Relaxed structures: MgCd2S3

In MgCd2S3, every Cd atom was replaced by Ca, Zn or Hg. Each began in the structure of MgCd2S3, and the atoms and the lattice relaxed within its symmetry.

MgCd2S3 (Immm), relaxed in r2SCAN (our DFT code):
{"group": "Immm", "cell": {"a": 3.802, "b": 5.381, "c": 11.428}, "sites": [["Cd", "4i", 0, 0, 0.3324], ["Mg", "2a", 0, 0, 0], ["S", "2d", 0, 0.5, 0], ["S", "4j", 0, 0.5, 0.3403]]}

MgCd2S3 (Immm), relaxed in LDA (CP2K):
{"group": "Immm", "cell": {"a": 3.767, "b": 5.319, "c": 11.292}, "sites": [["Cd", "4i", 0, 0, 0.3326], ["Mg", "2a", 0, 0, 0], ["S", "2d", 0, 0.5, 0], ["S", "4j", 0, 0.5, 0.3388]]}

MgCa2S3 (Immm), relaxed in r2SCAN (our DFT code):
{"group": "Immm", "cell": {"a": 3.899, "b": 5.594, "c": 11.723}, "sites": [["Ca", "4i", 0, 0, 0.3326], ["Mg", "2a", 0, 0, 0], ["S", "2d", 0, 0.5, 0], ["S", "4j", 0, 0.5, 0.3452]]}

MgCa2S3 (Immm), relaxed in LDA (CP2K):
{"group": "Immm", "cell": {"a": 3.853, "b": 5.511, "c": 11.563}, "sites": [["Ca", "4i", 0, 0, 0.3326], ["Mg", "2a", 0, 0, 0], ["S", "2d", 0, 0.5, 0], ["S", "4j", 0, 0.5, 0.3436]]}

MgZn2S3 (Immm), unstable to distortion according to a learned potential, relaxed in r2SCAN (our DFT code):
{"group": "Immm", "cell": {"a": 3.614, "b": 5.123, "c": 10.828}, "sites": [["Mg", "2a", 0, 0, 0], ["S", "2d", 0, 0.5, 0], ["S", "4j", 0, 0.5, 0.3287], ["Zn", "4i", 0, 0, 0.3325]]}

MgZn2S3 (Immm), unstable to distortion according to a learned potential, relaxed in PBEsol (our DFT code):
{"group": "Immm", "cell": {"a": 3.589, "b": 5.086, "c": 10.751}, "sites": [["Mg", "2a", 0, 0, 0], ["S", "2d", 0, 0.5, 0], ["S", "4j", 0, 0.5, 0.3275], ["Zn", "4i", 0, 0, 0.3329]]}

MgZn2S3 (Immm), unstable to distortion according to a learned potential, relaxed in HSE06 (our DFT code):
{"group": "Immm", "cell": {"a": 3.619, "b": 5.128, "c": 10.843}, "sites": [["Mg", "2a", 0, 0, 0], ["S", "2d", 0, 0.5, 0], ["S", "4j", 0, 0.5, 0.3292], ["Zn", "4i", 0, 0, 0.3325]]}

MgZn2S3 (Immm), unstable to distortion according to a learned potential, relaxed in LDA (CP2K):
{"group": "Immm", "cell": {"a": 3.568, "b": 5.055, "c": 10.688}, "sites": [["Mg", "2a", 0, 0, 0], ["S", "2d", 0, 0.5, 0], ["S", "4j", 0, 0.5, 0.326], ["Zn", "4i", 0, 0, 0.3333]]}

MgHg2S3 (Immm), unstable to distortion according to a learned potential, relaxed in PBEsol (our DFT code):
{"group": "Immm", "cell": {"a": 3.83, "b": 5.3, "c": 11.563}, "sites": [["Hg", "4i", 0, 0, 0.3343], ["Mg", "2a", 0, 0, 0], ["S", "2d", 0, 0.5, 0], ["S", "4j", 0, 0.5, 0.3434]]}

MgHg2S3 (Immm), unstable to distortion according to a learned potential, relaxed in HSE06 (our DFT code):
{"group": "Immm", "cell": {"a": 3.857, "b": 5.343, "c": 11.648}, "sites": [["Hg", "4i", 0, 0, 0.3338], ["Mg", "2a", 0, 0, 0], ["S", "2d", 0, 0.5, 0], ["S", "4j", 0, 0.5, 0.3438]]}

MgHg2S3 (Immm), unstable to distortion according to a learned potential, relaxed in LDA (CP2K):
{"group": "Immm", "cell": {"a": 3.811, "b": 5.284, "c": 11.475}, "sites": [["Hg", "4i", 0, 0, 0.3345], ["Mg", "2a", 0, 0, 0], ["S", "2d", 0, 0.5, 0], ["S", "4j", 0, 0.5, 0.3422]]}

MgHg2S3 (Immm), held on the lattice of MgCd2S3, relaxed in r2SCAN (our DFT code):
{"group": "Immm", "cell": {"a": 3.803, "b": 5.381, "c": 11.428}, "sites": [["Hg", "4i", 0, 0, 0.3329], ["Mg", "2a", 0, 0, 0], ["S", "2d", 0, 0.5, 0], ["S", "4j", 0, 0.5, 0.3443]]}

MgHg2S3 (Immm), held on the lattice of MgCd2S3, relaxed in HSE06 (our DFT code):
{"group": "Immm", "cell": {"a": 3.8, "b": 5.377, "c": 11.42}, "sites": [["Hg", "4i", 0, 0, 0.3327], ["Mg", "2a", 0, 0, 0], ["S", "2d", 0, 0.5, 0], ["S", "4j", 0, 0.5, 0.3433]]}

MgHg2S3 (Immm), held on the lattice of MgCd2S3, relaxed in LDA (CP2K):
{"group": "Immm", "cell": {"a": 3.768, "b": 5.318, "c": 11.291}, "sites": [["Hg", "4i", 0, 0, 0.3337], ["Mg", "2a", 0, 0, 0], ["S", "2d", 0, 0.5, 0], ["S", "4j", 0, 0.5, 0.3419]]}
